Sn2Mo2Se7S (Pm)

This crystal was built from SnMoSe4 (P21/m; itself made from MoTe2 by substitution) by replacing 12.5% of the Se by S in an ordered pattern.

The geometry is from PBE+D3(BJ) (VASP, 450 eV cutoff) under symmetry constraints. Single-point runs followed with r2SCAN+rVV10 (VASP).

Computing times, on virtual CPUs of a shared server
Method | k-points | One run
PBE+D3(BJ) (VASP) | 5×8×3 | 4.4 min on 2 CPUs
r2SCAN+rVV10 (VASP) | 5×8×3 | 4.9 min on 6 CPUs
One run is the wall time to compute the 12-atom cell from scratch, at fixed geometry with those k-points, plus any analysis of its bands, orbitals and charges, which differs between methods.

A machine-learned potential finds that this structure, once disturbed, distorts and gains at least 14 meV per atom. The density of states is a broadened average over interpolated bands, and can be 20% or more from the value at the Fermi level itself. The formation energy's elemental references include the S8 molecule.

Monoclinic, Pm (No. 6), with a = 6.243 Å, b = 3.565 Å, c = 12.214 Å, β = 99.3°
S 1b (0.386, 1/2, 0.9074)
Se 1a (0.616, 0, 0.1056), 1a (0.860, 0, 0.8518), 1b (0.134, 1/2, 0.1407), 1a (0.455, 0, 0.6392), 1b (0.546, 1/2, 0.3617), 1b (0.971, 1/2, 0.6405), 1a (0.031, 0, 0.3601)
Mo 1b (0.803, 1/2, 0.9926), 1a (0.196, 0, 0.9996)
Sn 1a (0.751, 0, 0.5049), 1b (0.250, 1/2, 0.4958)

Method | Formation energy (eV/atom) | Volume per atom (Å³) | Density of states within 0.4 eV of E_F (states/eV per atom)
PBE+D3(BJ) | −0.355 | 22.36 | 0.37
r2SCAN+rVV10 | n/a | n/a | 0.29

It has no band gap in PBE+D3(BJ), and the states at the Fermi level are mainly Mo d and Se p.